Relaxed structures: MnAu7

One point defect at a time was put into MnAu7: Mn vacancy; Mn-on-Au antisite (site 2 of 3). The perfect cell has 32 atoms. Its lattice was held, and the atoms relaxed.

A neutral Mn vacancy in MnAu7 (I4/mmm), 32-atom cell, spin-polarized, relaxed in PBEsol:
{"group": "I4/mmm", "cell": {"a": 8.145, "c": 16.182}, "sites": [["Au", "4c", 0, 0.5, 0], ["Au", "4e", 0, 0, 0.2491], ["Au", "8f", 0.25, 0.25, 0.25], ["Au", "8h", 0.2491, 0.2491, 0], ["Au", "16n", 0, 0.2492, 0.1245], ["Au", "16n", 0, 0.2503, 0.375], ["Mn", "2b", 0, 0, 0.5], ["Mn", "4d", 0, 0.5, 0.25]]}

A neutral Mn-on-Au antisite (site 2 of 3) in MnAu7 (I4/mmm), 32-atom cell, spin-polarized, relaxed in PBEsol:
{"group": "Fmmm", "cell": {"a": 11.518, "b": 11.518, "c": 16.182}, "sites": [["Au", "4a", 0, 0, 0], ["Au", "8c", 0, 0.25, 0.25], ["Au", "8e", 0.25, 0.25, 0], ["Au", "8f", 0.25, 0.25, 0.25], ["Au", "8g", 0.246, 0, 0.5], ["Au", "8i", 0, 0, 0.2513], ["Au", "32p", 0.1222, 0.1254, 0.3783], ["Au", "32p", 0.1263, 0.1238, 0.1257], ["Mn", "4b", 0, 0, 0.5], ["Mn", "8d", 0.25, 0, 0.25], ["Mn", "8h", 0, 0.2442, 0]]}
